Relaxed structures: ScAuAg

The outermost plane of Ag on both faces of a (110) film of ScAuAg was replaced by Cu, Pd or Cd. The film has 9 atoms in its cell. They relaxed, at the in-plane lattice that an earlier step gave it.

A (110) film of ScAuAg, about 7 Å thick, relaxed in PBEsol:
9
Lattice="5.0209 0 0 -2.4483 4.3117 0 0 0 17.9583" pbc="T T F"
Sc 3.789 2.151 6.476
Au 1.204 0.684 6.579
Ag 1.284 3.58 6.561
Ag 2.518 1.43 8.979
Au -0.062 2.816 8.979
Sc 2.562 4.306 8.979
Au 1.204 0.684 11.379
Ag 1.284 3.58 11.397
Sc 3.789 2.151 11.482

A (110) film of ScAuAg, about 7 Å thick, with Cu for the outermost Ag, relaxed in PBEsol:
9
Lattice="5.0209 0 0 -2.4483 4.3117 0 0 0 18.007" pbc="T T F"
Sc 3.777 2.144 6.531
Au 1.188 0.675 6.629
Cu 1.289 3.583 6.773
Ag 2.534 1.439 9.003
Au -0.027 2.836 9.003
Sc 2.555 4.302 9.003
Cu 1.289 3.583 11.234
Au 1.188 0.675 11.378
Sc 3.777 2.144 11.476

A (110) film of ScAuAg, about 7 Å thick, with Pd for the outermost Ag, relaxed in PBEsol:
9
Lattice="5.0209 0 0 -2.4483 4.3117 0 0 0 18.007" pbc="T T F"
Sc 3.785 2.149 6.536
Au 1.214 0.689 6.595
Pd 1.341 3.612 6.76
Ag 2.484 1.41 9.003
Au -0.096 2.797 9.003
Sc 2.505 4.273 9.003
Pd 1.341 3.612 11.247
Au 1.214 0.689 11.412
Sc 3.785 2.149 11.471

A (110) film of ScAuAg, about 7 Å thick, with Cd for the outermost Ag, relaxed in PBEsol:
9
Lattice="5.0209 0 0 -2.4483 4.3117 0 0 0 18.007" pbc="T T F"
Cd 1.252 3.562 6.327
Sc 3.787 2.15 6.518
Au 1.208 0.686 6.575
Sc 0.007 0.004 9.003
Ag 2.523 1.433 9.003
Au -0.026 2.836 9.003
Au 1.208 0.686 11.432
Sc 3.787 2.15 11.489
Cd 1.252 3.562 11.68
